Relaxed structures: Mg2NiAu4

In Mg2NiAu4, one Ni atom in 4 was replaced by Li or Fe. All runs used one cell of 28 atoms, in which the atoms and the lattice relaxed.

Mg2NiAu4 (I4/mmm), relaxed in PBEsol (VASP):
{"group": "I4/mmm", "cell": {"a": 5.495, "c": 7.895}, "sites": [["Au", "8f", 0.25, 0.25, 0.25], ["Mg", "4c", 0, 0.5, 0], ["Ni", "2a", 0, 0, 0]]}

Li substituting for Ni in Mg2NiAu4 (I4/mmm), 1 in 4, relaxed in PBEsol (VASP):
{"group": "I4/mmm", "cell": {"a": 7.78, "c": 15.917}, "sites": [["Au", "16n", 0, 0.25, 0.3744], ["Au", "16n", 0, 0.2505, 0.1257], ["Li", "2a", 0, 0, 0], ["Mg", "8f", 0.25, 0.25, 0.25], ["Mg", "8h", 0.2445, 0.2445, 0.5], ["Ni", "2b", 0, 0, 0.5], ["Ni", "4d", 0, 0.5, 0.25]]}

Fe substituting for Ni in Mg2NiAu4 (I4/mmm), 1 in 4, spin-polarized, relaxed in PBEsol (VASP):
{"group": "I4/mmm", "cell": {"a": 7.792, "c": 15.787}, "sites": [["Au", "16n", 0, 0.2496, 0.3733], ["Au", "16n", 0, 0.2515, 0.1229], ["Fe", "2a", 0, 0, 0], ["Mg", "8f", 0.25, 0.25, 0.25], ["Mg", "8h", 0.2433, 0.2433, 0.5], ["Ni", "2b", 0, 0, 0.5], ["Ni", "4d", 0, 0.5, 0.25]]}
